Relaxed structures: CaSrHf2O6

In CaSrHf2O6 at 12 GPa, every Hf atom was replaced by Ti or Sn. Each began in the structure of CaSrHf2O6, and the atoms and the lattice relaxed at 12 GPa within its symmetry.

CaSrTi2O6 (P4/mmm), at 12 GPa, relaxed in LDA (Quantum ESPRESSO):
{"group": "P4/mmm", "cell": {"a": 3.766, "c": 7.528}, "sites": [["Ca", "1c", 0.5, 0.5, 0], ["O", "1a", 0, 0, 0], ["O", "1b", 0, 0, 0.5], ["O", "4i", 0, 0.5, 0.2444], ["Sr", "1d", 0.5, 0.5, 0.5], ["Ti", "2g", 0, 0, 0.2472]]}

CaSrSn2O6 (P4/mmm), at 12 GPa, relaxed in LDA (Quantum ESPRESSO) (doubtful):
{"group": "P4/mmm", "cell": {"a": 3.924, "c": 7.846}, "sites": [["Ca", "1c", 0.5, 0.5, 0], ["O", "1a", 0, 0, 0], ["O", "1b", 0, 0, 0.5], ["O", "4i", 0, 0.5, 0.2456], ["Sn", "2g", 0, 0, 0.2484], ["Sr", "1d", 0.5, 0.5, 0.5]]}
